Hf3PdCoNiAl3 (P-6)

This crystal was built from Hf3RhCoCuAl3 (P-6) by replacing Rh by Pd, then replacing Cu by Ni.

Method
VASP relaxed the cell in r2SCAN, with PBE PAW potentials (Al, Co, Ni, Pd, Hf_pv), a 500 eV cutoff, Gaussian smearing of 0.1 eV. A copy was also relaxed with the machine-learned potential PET-OMat-S and BEEF-vdW (VASP).

Computing times, on virtual CPUs of a shared Intel Xeon server
Method | k-points | One run
r2SCAN (VASP) | 5×5×9 | 5.8 min on 2 CPUs
BEEF-vdW (VASP) | 5×5×9 | 4 min on 1 CPU
LAK (VASP) | 5×5×9 | 19 min on 1 CPU
PET-OMat-S | n/a | under 1 s on 1 CPU
One run is the wall time to compute the 9-atom cell from scratch, at fixed geometry with those k-points, plus any analysis of its bands, orbitals and charges, which differs between methods.

The properties listed below are for a state with no moment on Co or Ni. BEEF-vdW is a GGA with nonlocal correlation for dispersion forces, fitted with surface chemistry in mind. The density of states is a broadened average over interpolated bands, and can be 20% or more from the value at the Fermi level itself.

Structure
data_Hf3PdCoNiAl3
_symmetry_space_group_name_H-M 'P-6'
_symmetry_Int_Tables_number 174
_cell_length_a 7.037
_cell_length_b 7.037
_cell_length_c 3.331
_cell_angle_alpha 90
_cell_angle_beta 90
_cell_angle_gamma 120
loop_
_atom_site_label
_atom_site_fract_x
_atom_site_fract_y
_atom_site_fract_z
Al1 0.0816 0.4195 0.5
Co1 0 0 0.5
Ni1 0.3333 0.6667 0
Pd1 0.6667 0.3333 0.5
Hf1 0.3117 0.2515 0

Properties
Formation energy (eV/atom): r2SCAN gives −0.700, PET-OMat-S gives −0.673, BEEF-vdW gives −0.656
Volume per atom (Å³): r2SCAN gives 15.87, PET-OMat-S gives 16.17, BEEF-vdW gives 16.29
Bulk modulus (GPa): PET-OMat-S gives 137
Density of states at E_F (states/eV per atom): r2SCAN gives 0.37, BEEF-vdW gives 0.43

It has no band gap in r2SCAN.

Stability
At 0 K, PET-OMat-S finds no imaginary vibration in a supercell of 36 atoms.